Ce2SiGe (Pmn21)

The starting structure is that of LaSi (Pnma), with half of the Si replaced by Ge and La replaced by Ce in one ordered arrangement.

How was it computed?
The geometry is from LDA (VASP, 500 eV cutoff) under symmetry constraints. Values from the machine-learned potential MACE-MPA-0 follow a separate relaxation.

Computing times, on virtual CPUs of a shared server
Method | k-points | One run
LDA (VASP) | 10×5×7 | 7.2 min on 16 CPUs
MACE-MPA-0 | n/a | under 1 s on 1 CPU
One run is the wall time to compute the 8-atom cell from scratch, at fixed geometry with those k-points, plus any analysis of its bands, orbitals and charges, which differs between methods.

The density of states is a broadened average over interpolated bands, and can be 20% or more from the value at the Fermi level itself. The spins were started parallel, and another order may lie lower.

What does the calculation predict?
Property | LDA | MACE-MPA-0
Formation energy (eV/atom) | −0.596 | −0.673
Spin moment per atom (μB) | 0.19 | n/a
Volume per atom (Å³) | 22.38 | 23.84
Bulk modulus (GPa) | n/a | 62
Density of states at E_F (states/eV per atom) | 2.93 | n/a

It has no band gap in LDA, and the states at the Fermi level are mainly Ce f. RPBE in the program GPAW has no result, as it didn't converge within the allowed steps.

What is known of its stability?
At 0 K, MACE-MPA-0 finds no imaginary vibration in a supercell of 32 atoms.

Where are the atoms?
The crystal is orthorhombic (Pmn21). Its primitive cell in JSON:
{"lattice_angstrom": [[3.8631, 0.0, 0.0], [0.0, 8.1552, 0.0], [0.0, 0.0, 5.682]], "species": ["Si", "Si", "Ge", "Ge", "Ce", "Ce", "Ce", "Ce"], "fractional": [[0.5, 0.2846, 0.1353], [0.0, 0.7154, 0.6353], [0.0, 0.2156, 0.8668], [0.5, 0.7844, 0.3668], [0.0, 0.0655, 0.3801], [0.5, 0.4379, 0.6179], [0.5, 0.9345, 0.8801], [0.0, 0.5621, 0.1179]]}